Triclinic In4Ga4P5As3 from first principles

This crystal was built from In4Ga4P5As3 (Cm; itself made from InP by substitution) by rearranging the P and As atoms into a pattern of space group P1.

Method
Structure relaxed by PBE in the program VASP. Also run on that structure: the hybrid HSE06@PBE (GPAW). Relaxed separately: the machine-learned potential PET-MAD-S 1.6.

Computing times, on virtual CPUs of a shared server
Method | k-points | One run
PBE (VASP) | 4×4×4 | not given
r2SCAN (GPAW) | 4×4×4 | 27 min on 8 CPUs
HSE06@PBE (GPAW) | 2×2×2 | 2 min on 4 CPUs
PET-MAD-S 1.6 | n/a | 3.2 s on 1 CPU
One run is the wall time to compute the 16-atom cell from scratch, at fixed geometry with those k-points, plus any analysis of its bands, orbitals and charges, which differs between methods.

The formation energy's elemental references include orthorhombic P.

Structure
The crystal is triclinic (P1). Its primitive cell in POSCAR format:
In4Ga4P5As3
1.0
-4.1063 -2.4428 6.7139
4.1077 -2.4431 6.7146
-0.0002 7.1433 0.0021
P As Ga In
5 3 4 4
Direct
0.9328 0.9276 0.6294
0.4307 0.4356 0.6342
0.1925 0.6921 0.1124
0.6792 0.6837 0.1311
0.4428 0.9392 0.6091
0.6914 0.1919 0.1117
0.9408 0.4441 0.6131
0.1837 0.1801 0.1324
0.4948 0.5066 0.9952
0.7435 0.7556 0.4912
0.0019 0.99 0.991
0.2588 0.2464 0.5054
0.5017 0.9919 0.9891
0.9966 0.5068 0.004
0.7475 0.2462 0.5049
0.2486 0.7497 0.4941

Stability
At 0 K, PET-MAD-S 1.6 finds no imaginary vibration at the zone centre.

Properties
Property | PBE | HSE06@PBE | PET-MAD-S 1.6
Band gap (eV) | 0.30 | 0.97 | n/a
Formation energy (eV/atom) | −0.287 | n/a | −0.406
Volume per atom (Å³) | 24.63 | n/a | 23.84
Bulk modulus (GPa) | n/a | n/a | 66

In PBE the gap is direct; the valence edge is mainly P p and As p; the conduction edge is mainly Ga s, P s and In s. The tight-binding model GFN1-xTB has no result, as it failed a test of convergence.